Relaxed structures from a DFT study of interstitial Si in BAs (F-43m)

They can include metastable forms and reference structures, such as a clean host or a free molecule. Learned potentials proposed many of the starting structures, and made any amorphous part.

A periodic cell (As64B64Si), relaxed in r2SCAN:
129
Lattice="-9.5689 0 9.5689 0 9.5689 9.5689 -9.5689 9.5689 0" pbc="T T T"
B -4.78 4.784 0.003
Si -9.983 9.188 1.607
B -4.773 2.387 2.392
B -9.541 7.11 2.45
B -2.412 0.064 2.474
As -3.586 3.597 3.588
As -5.987 5.991 3.581
As -8.361 8.41 3.577
As -10.757 10.824 3.625
B -2.398 2.43 4.811
B -4.788 4.792 4.766
B 0.001 4.794 4.794
B -11.964 7.172 4.793
B -7.168 7.184 4.785
B -9.569 9.588 4.798
B -4.775 9.567 4.793
As -5.979 3.592 5.96
As -8.376 5.989 5.96
As -3.591 5.978 5.967
As -10.763 8.377 5.978
As -5.985 8.373 5.974
As -13.153 10.766 5.968
As -8.365 10.771 5.988
As -10.765 13.162 5.985
B -4.776 2.385 7.147
B -7.184 4.798 7.142
B -9.563 2.402 7.163
B -11.956 4.781 7.178
B -2.395 4.771 7.156
B -14.353 7.178 7.177
B -9.566 7.18 7.167
B -4.801 7.172 7.152
B -0.003 7.188 7.184
B -11.959 9.572 7.168
B -7.171 9.569 7.178
B -2.375 9.561 7.188
B -9.566 11.964 7.177
B -4.777 11.959 7.183
B -7.175 14.355 7.182
As -8.362 3.613 8.345
As -5.999 5.972 8.346
As -3.611 8.358 8.337
As -15.53 10.775 8.348
As -13.166 13.139 8.35
As -10.77 15.516 8.336
As -10.761 5.985 8.365
As -13.152 8.376 8.367
As -8.373 8.373 8.366
As -10.763 10.763 8.367
As -5.972 10.76 8.377
As -8.369 13.153 8.375
B -9.395 0.162 9.444
B -2.576 6.972 9.4
B -7.098 2.475 9.51
B -4.86 4.71 9.516
B -11.942 2.394 9.568
B -9.561 4.793 9.556
B -16.744 7.189 9.563
B -11.957 7.178 9.565
B -7.179 7.174 9.555
B -14.347 9.574 9.556
B -9.567 9.568 9.565
B -4.773 9.554 9.569
B -11.964 11.956 9.557
B -7.17 11.958 9.571
B -9.576 14.348 9.561
As -17.796 10.911 10.706
As -13.297 15.404 10.707
As -8.376 15.55 10.748
As -10.754 3.604 10.759
As -13.154 5.984 10.764
As -8.37 5.984 10.758
As -15.538 8.383 10.757
As -10.763 8.373 10.765
As -5.987 8.366 10.756
As -13.155 10.764 10.759
As -8.371 10.763 10.763
As -3.571 10.763 10.756
As -10.77 13.146 10.758
As -15.548 13.157 10.758
As -5.977 13.155 10.767
As -11.464 17.203 11.125
B -4.815 7.152 11.946
B -16.707 9.608 11.94
B -9.54 2.432 11.951
B -11.956 4.79 11.959
B -7.176 4.787 11.956
B -14.352 7.182 11.957
B -9.565 7.176 11.959
B -11.961 9.569 11.959
B -7.174 9.566 11.957
B -14.354 11.959 11.956
B -9.569 11.959 11.957
B -11.989 14.314 11.953
B -7.181 14.357 11.958
As -10.762 5.983 13.158
As -13.156 8.374 13.157
As -8.371 8.373 13.156
As -15.53 10.769 13.166
As -10.763 10.763 13.156
As -5.979 10.763 13.153
As -13.162 13.135 13.165
As -17.933 13.176 13.167
As -8.374 13.155 13.153
As -15.559 15.544 13.163
As -10.771 15.485 13.2
As -13.198 17.938 13.188
B -7.174 11.962 14.339
B -11.959 7.179 14.351
B -7.18 7.178 14.358
B -9.566 9.569 14.35
B -4.804 9.571 14.368
B -11.959 11.95 14.361
B -16.739 11.966 14.355
B -14.352 14.35 14.355
B -9.564 14.321 14.377
As -10.761 8.373 15.548
As -8.367 10.767 15.54
As -15.549 17.944 15.55
As -13.148 10.758 15.563
As -10.763 13.147 15.554
As -15.545 13.157 15.556
As -13.157 15.546 15.556
As -17.942 15.556 15.56
B -7.162 9.568 16.728
As -10.743 10.787 17.925
As -13.15 13.156 17.945
As -15.547 15.552 17.945
As -17.917 17.959 17.923

A periodic cell (As64B64Si, charge -1, atomic moments summing to 0.6 μB), relaxed in r2SCAN:
129
Lattice="-9.5689 0 9.5689 0 9.5689 9.5689 -9.5689 9.5689 0" pbc="T T T"
Si -1.581 3.211 1.702
B -2.466 4.769 2.489
B -9.585 11.893 2.485
As -3.649 3.583 3.635
As -5.964 5.981 3.563
As -8.371 8.391 3.562
As -10.769 10.706 3.632
B -7.156 7.198 4.735
B -9.564 4.79 4.784
B -4.799 4.783 4.785
B -0.004 4.78 4.786
B -9.569 9.557 4.784
B -11.979 11.942 4.797
As -5.95 3.59 5.935
As -8.337 6.014 5.929
As -10.762 8.402 5.934
As -3.587 5.978 5.966
As -5.973 8.381 5.964
As -13.167 10.753 5.993
As -8.375 10.766 5.966
As -10.773 13.148 5.975
B -7.056 4.836 7.062
B -9.515 7.295 7.063
B -9.568 2.421 7.21
B -4.789 2.395 7.17
B -11.937 4.787 7.21
B -2.394 4.782 7.169
B -4.766 7.188 7.161
B -0.005 7.175 7.176
B -2.401 9.55 7.173
B -11.958 9.561 7.171
B -7.167 9.587 7.161
B -9.572 11.958 7.17
B -4.805 11.953 7.173
B -7.178 14.348 7.177
As -8.171 3.662 8.231
As -10.691 6.177 8.231
As -5.952 6.007 8.353
As -13.152 8.364 8.372
As -8.345 8.399 8.352
As -3.599 8.368 8.373
As -15.555 10.768 8.372
As -10.765 10.761 8.367
As -5.985 10.754 8.372
As -13.159 13.157 8.367
As -8.375 13.15 8.37
As -10.772 15.547 8.371
B -9.162 5.179 9.211
As -10.512 3.848 9.342
B -7.165 2.428 9.56
B -4.783 4.79 9.56
B -11.925 7.183 9.562
B -7.149 7.204 9.567
B -2.398 7.174 9.569
B -4.845 9.51 9.569
B -14.35 9.57 9.56
B -9.563 9.569 9.56
B -0.017 9.564 9.572
B -11.962 11.96 9.563
B -7.179 11.955 9.569
B -4.79 14.337 9.572
B -9.571 14.351 9.564
B -7.179 16.744 9.563
B -2.556 11.799 9.681
As -17.976 10.803 10.75
As -13.123 5.946 10.754
As -8.314 6.035 10.764
As -15.548 8.375 10.753
As -10.757 8.377 10.766
As -5.994 8.356 10.759
As -3.708 10.643 10.8
As -13.157 10.765 10.762
As -8.375 10.76 10.764
As -5.986 13.145 10.772
As -15.542 13.165 10.768
As -10.766 13.156 10.762
As -13.161 15.546 10.765
As -8.376 15.548 10.763
As -10.778 17.936 10.772
B -14.333 7.171 11.927
B -16.752 9.592 11.925
B -7.19 4.774 11.956
B -9.58 7.161 11.954
B -4.802 7.159 11.963
B -7.193 9.55 11.96
B -11.957 9.572 11.96
B -4.826 11.93 11.986
B -14.349 11.964 11.961
B -9.57 11.96 11.961
B -7.179 14.35 11.957
B -11.962 14.352 11.961
B -9.573 16.745 11.958
B -11.992 19.096 11.987
As -13.153 8.367 13.146
As -15.555 10.769 13.145
As -10.777 5.959 13.155
As -8.39 8.359 13.159
As -6.013 10.744 13.171
As -10.766 10.766 13.162
As -17.96 13.145 13.155
As -13.155 13.157 13.162
As -8.375 13.157 13.158
As -15.562 15.531 13.161
As -10.765 15.547 13.158
As -13.177 17.909 13.172
B -11.951 7.173 14.345
B -14.349 9.574 14.337
B -16.749 11.97 14.345
B -9.575 9.562 14.355
B -11.957 11.966 14.361
B -7.189 11.954 14.357
B -14.362 14.346 14.354
B -16.754 16.737 14.356
B -11.968 16.734 14.357
B -14.366 19.125 14.362
As -10.774 8.367 15.547
As -13.161 10.763 15.55
As -15.556 13.148 15.547
As -8.388 10.762 15.556
As -10.761 13.163 15.559
As -17.947 15.543 15.554
As -13.161 15.532 15.551
As -15.558 17.931 15.559
B -7.185 9.568 16.746
B -14.352 16.735 16.745
As -15.548 15.541 17.944
As -17.951 17.942 17.945
As -10.808 10.734 17.965
As -13.189 13.114 17.963

A periodic cell (As64B64Si, charge +1, atomic moments summing to 0.6 μB), relaxed in r2SCAN:
129
Lattice="-9.5689 0 9.5689 0 9.5689 9.5689 -9.5689 9.5689 0" pbc="T T T"
B -2.352 4.728 2.426
B -7.185 4.787 2.396
B -4.786 7.172 2.399
B -7.177 9.569 2.402
Si -1.094 3.198 3.46
As -3.712 3.59 3.609
As -5.998 5.992 3.591
As -8.376 8.369 3.589
As -10.96 10.469 3.776
B -0.025 4.739 4.749
B -9.572 4.787 4.787
B -4.833 4.81 4.815
B -7.183 7.185 4.788
B -2.402 7.195 4.794
B -9.553 9.505 4.85
B -4.782 9.567 4.784
B -12.052 11.944 4.873
As -5.997 3.587 5.994
As -8.377 5.988 5.979
As -3.601 5.994 5.99
As -10.775 8.343 6.016
As -5.986 8.381 5.979
As -13.224 10.733 6.046
As -8.378 10.781 5.976
As -10.784 13.162 6.093
B -4.815 2.394 7.205
B -11.961 4.789 7.174
B -7.174 4.798 7.169
B -2.424 4.809 7.219
B -9.566 7.181 7.18
B -4.792 7.192 7.182
B -0.008 7.174 7.177
B -11.972 9.556 7.201
B -7.177 9.584 7.171
B -2.396 9.568 7.172
B -9.569 11.946 7.214
B -7.178 14.347 7.183
As -8.355 3.595 8.348
As -10.768 6.013 8.344
As -5.98 5.99 8.37
As -13.171 8.363 8.391
As -8.374 8.386 8.364
As -3.591 8.383 8.375
As -15.558 10.762 8.38
As -10.776 10.754 8.392
As -5.982 10.775 8.371
As -13.172 13.155 8.387
As -8.374 13.16 8.387
As -10.77 15.561 8.387
B -9.52 4.866 9.477
B -7.166 2.395 9.555
B -4.778 4.798 9.565
B -11.963 7.173 9.575
B -7.166 7.207 9.555
B -2.399 7.186 9.572
B -14.362 9.568 9.58
B -9.57 9.566 9.574
B -4.785 9.584 9.567
B -0.014 9.568 9.568
B -11.967 11.964 9.577
B -7.183 11.959 9.572
B -4.79 14.346 9.57
B -9.577 14.356 9.574
B -7.183 16.742 9.574
As -10.726 3.662 10.552
As -8.355 6.019 10.746
As -17.912 10.749 10.734
As -15.528 13.163 10.745
As -13.165 5.971 10.763
As -15.553 8.365 10.771
As -10.771 8.376 10.764
As -5.977 8.387 10.764
As -13.159 10.763 10.767
As -8.379 10.767 10.767
As -3.589 10.777 10.768
As -10.769 13.159 10.77
As -5.997 13.159 10.763
As -8.38 15.549 10.768
As -13.157 15.557 10.769
As -10.769 17.936 10.769
B -9.333 2.612 11.733
B -7.088 4.865 11.913
B -2.464 9.502 11.944
B -9.563 7.198 11.955
B -4.793 7.18 11.956
B -11.965 9.569 11.964
B -7.186 9.568 11.96
B -4.827 11.944 11.958
B -14.348 11.967 11.958
B -9.574 11.962 11.963
B -11.965 14.357 11.962
B -9.576 16.743 11.967
As -17.738 13.235 13.12
As -10.767 6.035 13.161
As -13.162 8.373 13.157
As -8.374 8.379 13.162
As -15.533 10.758 13.15
As -10.769 10.765 13.158
As -6.005 10.755 13.166
As -13.157 13.16 13.159
As -8.38 13.159 13.158
As -10.771 15.548 13.161
As -15.524 15.581 13.159
As -13.196 17.909 13.164
B -16.708 11.95 14.35
B -7.185 7.176 14.354
B -9.576 9.57 14.354
B -4.811 9.557 14.361
B -11.964 11.962 14.353
B -7.188 11.965 14.357
B -14.352 14.358 14.351
B -11.969 16.738 14.359
As -13.158 10.766 15.547
As -8.379 10.763 15.549
As -10.77 13.16 15.547
As -10.767 8.375 15.554
As -15.541 13.162 15.554
As -17.937 15.544 15.56
As -13.165 15.547 15.555
As -15.568 17.934 15.56
B -14.353 11.961 16.743
B -9.569 11.967 16.737
B -7.189 9.57 16.752
B -14.362 16.742 16.752
As -10.761 10.756 17.921
As -13.163 13.16 17.931
As -15.555 15.545 17.947
As -17.948 17.935 17.945
B -11.959 11.945 19.097

A periodic cell (As64B64Si), relaxed in r2SCAN:
129
Lattice="-9.5689 0 9.5689 0 9.5689 9.5689 -9.5689 9.5689 0" pbc="T T T"
B -0.008 0.003 0.008
B -4.782 4.776 0.009
B -7.179 7.17 0.008
B -9.577 7.177 2.399
B -4.78 7.16 2.399
B -7.177 9.568 2.4
B -2.301 4.65 2.466
Si -1.027 2.967 3.348
As -3.685 3.573 3.639
As -5.997 5.986 3.595
As -8.383 8.377 3.59
As -11.092 10.406 3.885
B -9.578 14.293 4.747
B -9.572 4.788 4.789
B -4.834 4.799 4.815
B -7.185 7.186 4.785
B -2.392 7.173 4.785
B -9.564 9.509 4.849
B -12.109 11.918 4.928
As -5.996 3.583 6
As -8.377 5.99 5.981
As -3.6 5.986 5.99
As -10.772 8.344 6.022
As -5.986 8.383 5.978
As -8.384 10.791 5.96
As -10.794 13.15 6.048
As -13.26 10.735 6.086
B -9.563 2.397 7.171
B -11.957 4.788 7.179
B -7.172 4.797 7.166
B -2.416 4.796 7.21
B -9.567 7.185 7.178
B -4.789 7.192 7.179
B -16.76 9.566 7.192
B -11.983 9.551 7.212
B -7.179 9.595 7.162
B -14.405 11.959 7.231
B -9.578 11.952 7.2
B -7.176 14.345 7.183
B -9.571 16.737 7.179
As -8.345 3.596 8.348
As -10.761 6.02 8.34
As -5.978 5.99 8.369
As -13.171 8.354 8.402
As -8.373 8.393 8.357
As -3.589 8.383 8.376
As -15.562 10.759 8.391
As -10.777 10.753 8.388
As -5.981 10.779 8.369
As -13.171 13.153 8.385
As -8.377 13.157 8.381
As -10.771 15.555 8.384
B -9.507 4.887 9.456
B -7.161 7.217 9.549
B -4.773 4.797 9.563
B -11.963 7.161 9.583
B -2.395 7.184 9.574
B -14.363 9.562 9.585
B -9.572 9.564 9.575
B -4.779 9.593 9.567
B -16.729 11.953 9.555
B -11.965 11.961 9.576
B -7.183 11.96 9.575
B -9.576 14.353 9.574
As -10.675 3.677 10.533
As -8.341 6.024 10.74
As -17.902 10.756 10.735
As -15.525 13.166 10.743
As -13.144 5.944 10.786
As -15.55 8.359 10.779
As -10.768 8.365 10.769
As -5.972 8.392 10.763
As -13.157 10.76 10.768
As -8.378 10.761 10.769
As -3.578 10.783 10.772
As -10.77 13.157 10.771
As -5.989 13.155 10.77
As -8.38 15.549 10.77
As -13.157 15.558 10.77
As -10.772 17.943 10.774
B -9.236 2.681 11.659
B -7.064 4.886 11.915
B -2.483 9.489 11.948
B -9.566 7.177 11.96
B -4.795 7.179 11.958
B -11.961 9.564 11.964
B -7.185 9.564 11.965
B -4.817 11.948 11.973
B -14.346 11.966 11.956
B -9.572 11.96 11.964
B -11.964 14.357 11.964
B -7.184 14.353 11.966
As -15.534 10.759 13.148
As -17.733 13.268 13.087
As -10.757 5.983 13.167
As -13.155 8.363 13.157
As -8.375 8.367 13.163
As -10.766 10.761 13.16
As -6.002 10.752 13.171
As -13.156 13.158 13.158
As -8.38 13.158 13.161
As -15.515 15.589 13.157
As -10.772 15.551 13.164
As -13.211 17.901 13.16
B -14.348 9.564 14.349
B -16.715 11.965 14.327
B -9.573 9.563 14.356
B -11.96 11.961 14.354
B -7.187 11.962 14.36
B -14.349 14.36 14.35
B -16.751 16.739 14.36
B -11.972 16.739 14.363
B -14.387 19.121 14.374
As -13.156 10.762 15.546
As -15.543 13.161 15.547
As -10.766 8.363 15.55
As -8.377 10.759 15.552
As -10.766 13.158 15.55
As -17.941 15.532 15.557
As -13.163 15.543 15.559
As -15.574 17.93 15.567
B -11.959 9.562 16.738
B -14.348 11.963 16.741
B -14.362 16.738 16.757
As -10.756 10.751 17.923
As -13.155 13.157 17.941
As -15.553 15.538 17.952
As -17.951 17.932 17.951
B -11.933 11.951 19.104

A periodic cell (As27B27Si), relaxed in r2SCAN:
55
Lattice="-7.1767 0 7.1767 0 7.1767 7.1767 -7.1767 7.1767 0" pbc="T T T"
B -6.887 5.071 2.138
B -2.389 0.029 2.413
B -4.787 2.412 2.394
B -0.017 2.39 2.399
B -2.407 4.782 2.397
B -4.843 7.128 2.412
As -3.599 3.59 3.595
As -5.983 5.975 3.621
As -8.384 8.382 3.607
B -2.406 2.397 4.793
B -9.654 4.818 4.843
B -4.792 4.769 4.809
B -0.019 4.782 4.789
B -2.413 7.146 4.81
B -7.202 7.167 4.797
B -4.814 9.555 4.795
As -6.01 3.584 5.966
As -3.568 5.927 6.028
As -8.394 5.972 5.975
As -10.791 8.371 5.973
As -6.002 8.366 5.987
As -8.375 10.747 5.969
B -7.152 0.083 7.112
B -11.911 4.81 7.118
B -4.852 2.365 7.169
B -7.199 4.777 7.176
B -9.607 7.153 7.175
B -4.789 7.162 7.185
B -7.187 9.582 7.206
B -2.404 9.573 7.173
B -9.474 11.855 7.34
As -5.836 10.812 8.275
As -8.31 13.376 8.311
As -8.389 3.584 8.374
As -10.784 5.976 8.373
As -6.002 5.975 8.367
As -8.416 8.323 8.368
As -13.174 8.368 8.375
As -3.6 8.376 8.37
As -10.881 10.699 8.383
Si -8.271 11.018 9.001
B -4.822 4.772 9.581
B -7.201 7.166 9.575
B -9.727 9.426 9.608
As -6.008 8.394 10.738
As -10.772 13.153 10.745
As -8.392 5.974 10.77
As -10.865 8.269 10.787
As -13.182 10.758 10.775
As -8.721 10.483 11.094
B -4.8 7.187 11.931
B -7.179 9.536 11.985
As -8.378 8.368 13.145
As -13.158 13.171 13.128
As -10.796 10.774 13.157

A periodic cell (As27B27Si, charge -1, atomic moments summing to 0.5 μB), relaxed in r2SCAN:
55
Lattice="-7.1767 0 7.1767 0 7.1767 7.1767 -7.1767 7.1767 0" pbc="T T T"
As -5.57 4.045 2.07
B -0.027 2.416 2.39
B -2.429 4.795 2.399
B -4.821 7.191 2.404
B -4.736 2.335 2.555
B -7.281 4.9 2.627
As -8.394 8.394 3.588
As -3.546 3.583 3.676
As -6.033 6.099 3.703
B -4.784 0.091 4.744
B -7.204 2.415 4.795
B -2.42 2.391 4.799
B -9.562 4.824 4.769
B -4.794 4.828 4.839
B -7.207 7.237 4.835
As -8.462 10.768 5.918
As -6.002 3.616 5.99
As -8.401 6.025 5.996
As -3.597 6.021 6.013
As -10.778 8.397 5.982
As -6.005 8.386 5.959
B -7.322 9.46 7.026
B -7.17 0.021 7.167
B -9.606 2.439 7.168
B -4.803 2.416 7.183
B -7.203 4.816 7.184
B -2.403 4.796 7.188
B -9.6 7.201 7.219
B -4.812 7.227 7.195
Si -6.319 11.02 7.287
As -10.828 5.967 8.345
As -8.4 3.618 8.369
As -6.002 6.014 8.372
As -13.173 8.396 8.37
As -8.397 8.399 8.359
As -3.628 8.434 8.378
As -10.782 10.79 8.372
As -8.332 13.137 8.367
B -2.391 7.203 9.539
B -4.798 4.821 9.57
B -7.199 7.21 9.566
B -9.583 9.598 9.571
As -8.408 6.006 10.732
As -10.783 8.388 10.739
As -10.768 13.205 10.746
As -6.012 8.388 10.765
As -13.177 10.794 10.751
As -8.423 10.788 10.794
B -7.207 4.818 11.942
B -11.974 9.587 11.939
B -9.588 7.201 11.963
As -13.157 13.274 13.042
As -10.738 10.802 13.062
As -8.397 8.395 13.165
B -11.904 12.062 14.058

A periodic cell (As27B27Si), relaxed in r2SCAN:
55
Lattice="-7.1767 0 7.1767 0 7.1767 7.1767 -7.1767 7.1767 0" pbc="T T T"
B -7.157 4.814 2.388
Si -1.62 2.015 2.732
As -3.526 3.589 3.493
As -5.929 5.977 3.576
As -8.745 7.696 4.293
B -4.763 0.012 4.774
B -7.131 2.413 4.766
B -9.521 4.79 4.79
B -4.71 4.775 4.756
B -9.57 9.603 4.84
B -7.01 7.074 4.936
As -5.905 3.591 5.947
As -3.554 5.994 5.949
As -10.774 8.38 6.018
As -5.933 8.406 5.967
As -8.33 10.788 5.958
As -8.283 5.909 6.074
B -9.528 2.436 7.132
B -4.783 7.178 7.125
B -7.156 0.034 7.168
B -11.939 4.808 7.16
B -7.035 4.819 7.152
B -2.366 4.805 7.169
B -9.531 7.183 7.199
B -11.935 9.574 7.197
B -7.15 9.586 7.158
As -8.286 3.725 8.235
As -3.594 8.391 8.282
As -5.966 10.789 8.348
As -10.752 6.013 8.36
As -5.925 6.01 8.351
As -13.143 8.405 8.364
As -8.341 8.394 8.363
As -10.738 10.78 8.365
As -8.35 13.193 8.358
B -7.039 2.579 9.451
B -9.509 4.849 9.52
B -7.134 7.201 9.55
B -2.453 7.192 9.494
B -4.775 9.572 9.52
B -11.95 7.206 9.567
B -9.538 9.588 9.563
B -11.941 11.967 9.563
As -8.336 6.017 10.736
As -10.744 8.395 10.75
As -5.945 8.391 10.737
As -13.118 10.812 10.739
As -10.769 13.136 10.74
As -8.341 10.781 10.751
B -7.147 4.813 11.942
B -9.538 7.202 11.944
B -11.939 9.595 11.938
As -8.339 8.401 13.126
As -10.745 10.789 13.122
As -13.138 13.185 13.138

A periodic cell (As27B27Si, charge +2), relaxed in HSE06:
55
Lattice="-7.1767 0 7.1767 0 7.1767 7.1767 -7.1767 7.1767 0" pbc="T T T"
B -2.368 2.366 0.042
B -4.808 4.805 0.041
B -7.177 7.175 0.013
B -2.367 0.037 2.382
B -4.783 2.393 2.399
B -0.038 2.366 2.381
B -7.14 4.806 2.382
B -2.394 4.78 2.399
B -4.808 7.136 2.382
As -3.588 3.587 3.585
As -5.976 5.972 3.59
As -8.377 8.378 3.591
B -4.808 0.026 4.817
B -7.149 2.369 4.819
B -2.396 2.395 4.788
B -9.572 4.78 4.791
B -4.78 4.778 4.787
B -0.027 4.805 4.819
B -2.37 7.147 4.818
B -7.177 7.175 4.777
B -4.781 9.568 4.792
As -5.977 3.589 5.977
As -8.343 6.005 5.99
As -3.592 5.975 5.979
As -6.01 8.345 5.989
As -10.762 8.374 5.978
As -8.376 10.761 5.977
B -4.808 2.368 7.156
B -7.178 4.771 7.176
B -2.368 4.804 7.156
B -9.579 7.174 7.176
B -4.774 7.177 7.176
B -7.175 9.579 7.176
As -10.765 10.762 8.234
As -5.992 5.989 8.341
As -8.36 8.361 8.341
As -8.374 3.591 8.374
As -10.759 5.976 8.373
As -13.161 8.366 8.377
As -3.595 8.373 8.374
As -5.979 10.759 8.375
As -8.368 13.16 8.377
B -4.8 4.801 9.563
B -7.176 7.175 9.578
B -9.554 9.549 9.562
As -8.373 5.978 10.756
As -10.77 8.228 10.766
As -5.981 8.372 10.756
As -13.298 10.758 10.766
Si -10.767 10.765 10.764
As -8.233 10.768 10.766
As -10.759 13.3 10.766
As -8.37 8.368 13.164
As -13.16 13.158 13.166
As -10.764 10.762 13.303

A periodic cell (As27B27Si, charge +1, net moment 1 μB), relaxed in HSE06:
55
Lattice="-7.1767 0 7.1767 0 7.1767 7.1767 -7.1767 7.1767 0" pbc="T T T"
B -2.373 4.711 2.431
B -4.798 7.14 2.396
Si -1.143 3.217 3.455
As -3.735 3.557 3.606
As -6.013 5.963 3.572
As -8.59 8.089 3.71
B -0.041 4.705 4.74
B -4.841 4.787 4.811
B -7.183 7.133 4.81
B -2.415 7.161 4.789
B -4.775 9.54 4.772
B -9.665 9.538 4.864
As -6.003 3.564 5.971
As -8.394 5.963 5.97
As -3.616 5.972 5.977
As -10.844 8.317 6.021
As -6.008 8.378 5.953
As -8.402 10.75 6.074
B -7.155 4.826 7.122
B -2.408 9.533 7.142
B -4.816 2.371 7.185
B -2.437 4.784 7.2
B -9.588 7.142 7.186
B -4.805 7.19 7.162
B -0.031 7.15 7.177
B -7.196 9.531 7.202
B -4.805 11.927 7.173
As -8.36 3.619 8.179
As -13.159 8.331 8.345
As -10.781 5.928 8.362
As -5.984 5.994 8.357
As -8.402 8.342 8.372
As -3.612 8.371 8.364
As -10.782 10.739 8.362
As -6.011 10.747 8.364
As -8.397 13.136 8.367
B -6.963 2.56 9.389
B -4.735 4.828 9.528
B -2.485 7.096 9.54
B -7.191 7.172 9.568
B -9.588 9.548 9.566
B -4.849 9.531 9.566
B -7.207 11.938 9.568
As -10.776 8.339 10.745
As -12.985 10.829 10.717
As -8.38 6.012 10.763
As -6.014 8.346 10.767
As -8.396 10.741 10.755
As -10.79 13.132 10.764
B -4.816 7.149 11.966
B -7.202 9.55 11.959
B -9.583 11.939 11.954
As -8.387 8.339 13.141
As -10.782 10.745 13.14
As -13.167 13.135 13.155

A periodic cell (As27B27Si), relaxed in HSE06:
55
Lattice="-7.1767 0 7.1767 0 7.1767 7.1767 -7.1767 7.1767 0" pbc="T T T"
Si -7.556 6.767 1.568
B -2.412 0.071 2.424
B -4.764 2.414 2.376
B -7.085 4.785 2.44
As -3.561 3.608 3.562
As -5.914 6.007 3.589
As -8.33 8.409 3.565
B -4.769 0.007 4.761
B -7.166 2.414 4.761
B -2.356 2.4 4.753
B -9.547 4.805 4.764
B -4.756 4.815 4.766
B -7.143 7.198 4.777
As -5.97 3.619 5.925
As -8.348 6.001 5.948
As -3.589 6.007 5.928
As -10.73 8.376 5.922
As -8.35 10.762 5.927
As -5.955 8.4 5.958
B -7.021 0.156 7.018
B -2.561 4.627 6.973
B -4.767 2.403 7.062
B -7.155 4.806 7.145
B -9.543 7.194 7.144
B -9.541 2.414 7.153
B -11.937 4.812 7.154
B -4.761 7.194 7.157
B -7.16 9.597 7.16
As -8.346 3.615 8.34
As -10.734 6.004 8.34
As -5.966 5.998 8.339
As -8.354 8.387 8.339
As -3.564 8.396 8.338
As -13.038 8.485 8.294
As -10.858 10.671 8.286
As -5.958 10.796 8.342
As -9.096 12.455 8.692
B -7.135 2.43 9.531
B -9.545 4.804 9.547
B -4.784 4.788 9.534
B -11.916 7.213 9.538
B -7.154 7.198 9.546
B -9.56 9.573 9.531
As -8.35 6.002 10.737
As -10.731 8.39 10.739
As -5.962 8.392 10.739
As -13.143 10.793 10.74
As -8.345 10.756 10.756
As -10.782 13.179 10.761
B -7.163 4.815 11.949
B -9.536 7.193 11.948
B -11.937 9.592 11.935
As -8.347 8.409 13.117
As -10.742 10.788 13.129
As -13.123 13.181 13.119

A periodic cell (As27B27Si, charge -1, net moment 1 μB), relaxed in HSE06:
55
Lattice="-7.1767 0 7.1767 0 7.1767 7.1767 -7.1767 7.1767 0" pbc="T T T"
Si -1.615 3.188 1.73
B -4.803 7.169 2.381
B -2.479 4.759 2.504
B -7.213 9.499 2.501
As -3.643 3.563 3.631
As -5.987 5.981 3.586
As -8.407 8.325 3.629
B -4.728 4.8 4.751
B -2.428 7.133 4.832
B -7.168 7.237 4.753
B -9.609 9.536 4.831
B -4.839 9.542 4.83
B -7.216 11.929 4.838
B -7.206 2.391 4.872
B -9.578 4.761 4.872
As -5.826 3.624 5.898
As -8.346 6.137 5.906
As -3.617 5.958 6.019
As -10.804 8.342 6.025
As -6.01 8.351 6.018
As -8.415 10.732 6.026
B -6.814 5.143 6.877
As -8.172 3.796 6.966
B -4.862 7.107 7.232
B -9.573 7.16 7.224
B -7.212 9.54 7.225
B -11.986 9.572 7.223
B -9.605 11.934 7.228
B -4.82 11.917 7.229
B -7.227 14.327 7.228
B -2.574 9.393 7.312
As -10.765 5.927 8.397
As -5.998 5.967 8.441
As -3.723 8.245 8.434
As -13.221 8.384 8.396
As -8.403 8.351 8.429
As -10.794 10.742 8.429
As -6.021 10.73 8.422
As -8.413 13.126 8.422
B -7.23 7.132 9.629
B -4.847 9.519 9.631
B -9.595 9.55 9.634
B -12.011 11.916 9.629
B -7.208 11.936 9.619
B -9.626 14.296 9.631
As -8.425 5.931 10.81
As -10.803 8.343 10.805
As -6.044 8.341 10.822
As -13.214 10.723 10.809
As -8.399 10.745 10.823
As -10.806 13.098 10.825
B -12.006 14.317 12.015
As -8.449 8.32 13.216
As -10.826 10.695 13.215
As -13.198 13.123 13.211

A periodic cell (As27B27Si, charge -2), relaxed in HSE06:
55
Lattice="-7.1767 0 7.1767 0 7.1767 7.1767 -7.1767 7.1767 0" pbc="T T T"
B -2.451 4.759 2.438
B -7.209 9.527 2.433
B -4.969 7.014 2.508
As -3.624 3.556 3.64
As -6.104 5.853 3.64
As -8.401 8.335 3.633
Si -4.002 7.988 4.103
B -11.979 7.149 4.847
B -7.227 7.122 4.841
B -9.595 9.537 4.835
B -4.839 4.725 4.851
B -2.457 7.106 4.927
B -4.862 9.542 4.875
As -6.018 3.52 6.042
As -3.616 5.915 6.039
As -8.44 5.953 6.031
As -10.788 8.346 6.037
As -6.009 8.344 6.006
As -8.377 10.769 5.974
B -7.082 9.598 7.113
B -7.22 4.751 7.221
B -2.398 4.816 7.164
B -4.821 7.133 7.222
B -2.43 9.536 7.228
B -4.831 11.89 7.206
B -7.228 14.328 7.222
B -9.617 7.198 7.308
B -11.96 9.536 7.271
As -8.168 8.43 8.261
As -10.719 10.857 8.331
As -8.416 3.559 8.422
As -10.857 5.9 8.41
As -6.011 5.943 8.419
As -13.198 8.301 8.433
As -3.627 8.33 8.416
As -5.999 10.735 8.397
As -8.402 13.124 8.405
B -9.212 9.893 9.259
As -10.404 8.368 9.353
B -7.19 7.187 9.602
B -4.814 9.537 9.619
B -11.962 11.92 9.611
B -7.252 11.878 9.621
B -9.598 14.316 9.62
As -8.469 6.03 10.77
As -6.001 8.34 10.818
As -13.164 10.713 10.786
As -8.389 10.723 10.815
As -10.792 13.118 10.816
B -7.216 4.796 11.93
B -7.225 9.511 12.022
B -9.607 11.901 12.012
As -8.432 8.32 13.207
As -10.816 10.705 13.187
As -13.2 13.122 13.19
